Relaxed structures: Pb2Sn2SeSTe2

Biaxial strain was applied to Pb2Sn2SeSTe2 in the (001) plane. Positive strain is tensile. Indices refer to the conventional cell of the ordered crystal (Pm). On the hexagonal axes of the simpler crystal in which Se and S aren't told apart, (001) is of the type {0001}. The atoms and the rest of the lattice relaxed, so that the only stress is the imposed one.

Pb2Sn2SeSTe2 (Pm), relaxed in PBE (VASP):
{"group": "Pm", "cell": {"a": 7.67, "b": 4.425, "c": 7.74, "beta": 109.32}, "sites": [["Pb", "1a", 0.2269, 0, 0.713], ["Pb", "1b", 0.7517, 0.5, 0.7204], ["S", "1b", 0.0017, 0.5, 0.5095], ["Se", "1a", 0.5006, 0, 0.5022], ["Sn", "1a", 0.7519, 0, 0.2598], ["Sn", "1b", 0.2564, 0.5, 0.2608], ["Te", "1a", 0.0055, 0, 0.0164], ["Te", "1b", 0.5055, 0.5, 0.0179]]}

Pb2Sn2SeSTe2 (Pm), -1% biaxial strain in the (001) plane, relaxed in PBE (VASP):
{"group": "Pm", "cell": {"a": 7.593, "b": 4.38, "c": 7.808, "beta": 108.9}, "sites": [["Pb", "1a", 0.2274, 0, 0.7131], ["Pb", "1b", 0.7503, 0.5, 0.7199], ["S", "1b", 0.0026, 0.5, 0.5104], ["Se", "1a", 0.501, 0, 0.5019], ["Sn", "1a", 0.7521, 0, 0.2597], ["Sn", "1b", 0.2545, 0.5, 0.2597], ["Te", "1a", 0.0057, 0, 0.0161], ["Te", "1b", 0.5063, 0.5, 0.0192]]}

Pb2Sn2SeSTe2 (Pm), -0.5% biaxial strain in the (001) plane, relaxed in PBE (VASP):
{"group": "Pm", "cell": {"a": 7.631, "b": 4.402, "c": 7.774, "beta": 109.11}, "sites": [["Pb", "1a", 0.2272, 0, 0.713], ["Pb", "1b", 0.751, 0.5, 0.7201], ["S", "1b", 0.0023, 0.5, 0.51], ["Se", "1a", 0.5009, 0, 0.5022], ["Sn", "1a", 0.7519, 0, 0.2596], ["Sn", "1b", 0.2553, 0.5, 0.2602], ["Te", "1a", 0.0056, 0, 0.0164], ["Te", "1b", 0.5059, 0.5, 0.0185]]}

Pb2Sn2SeSTe2 (Pm), +0.5% biaxial strain in the (001) plane, relaxed in PBE (VASP):
{"group": "Pm", "cell": {"a": 7.708, "b": 4.447, "c": 7.708, "beta": 109.56}, "sites": [["Pb", "1a", 0.2269, 0, 0.713], ["Pb", "1b", 0.7527, 0.5, 0.7207], ["S", "1b", 0.0007, 0.5, 0.5091], ["Se", "1a", 0.5, 0, 0.5022], ["Sn", "1a", 0.7521, 0, 0.26], ["Sn", "1b", 0.2578, 0.5, 0.2613], ["Te", "1a", 0.005, 0, 0.0164], ["Te", "1b", 0.5048, 0.5, 0.0173]]}

Pb2Sn2SeSTe2 (Pm), +1% biaxial strain in the (001) plane, relaxed in PBE (VASP):
{"group": "Pm", "cell": {"a": 7.679, "b": 4.469, "c": 7.746, "beta": 109.8}, "sites": [["Pb", "1a", 0.2872, 0, 0.773], ["Pb", "1b", 0.2789, 0.5, 0.2462], ["S", "1b", 0.4914, 0.5, 0.0004], ["Se", "1a", 0.4978, 0, 0.5009], ["Sn", "1a", 0.74, 0, 0.2474], ["Sn", "1b", 0.7379, 0.5, 0.7405], ["Te", "1a", 0.9835, 0, 0.9956], ["Te", "1b", 0.9834, 0.5, 0.496]]}

Pb2Sn2SeSTe2 (Pm), +1% biaxial strain in the (001) plane, other dimensions held, relaxed in PBE (VASP):
{"group": "Pm", "cell": {"a": 7.746, "b": 4.469, "c": 7.749, "beta": 109.5}, "sites": [["Pb", "1a", 0.2243, 0, 0.7106], ["Pb", "1b", 0.7524, 0.5, 0.7188], ["S", "1b", 0.0022, 0.5, 0.5128], ["Se", "1a", 0.5021, 0, 0.5039], ["Sn", "1a", 0.7491, 0, 0.2576], ["Sn", "1b", 0.2575, 0.5, 0.2591], ["Te", "1a", 0.0065, 0, 0.0179], ["Te", "1b", 0.5059, 0.5, 0.0192]]}
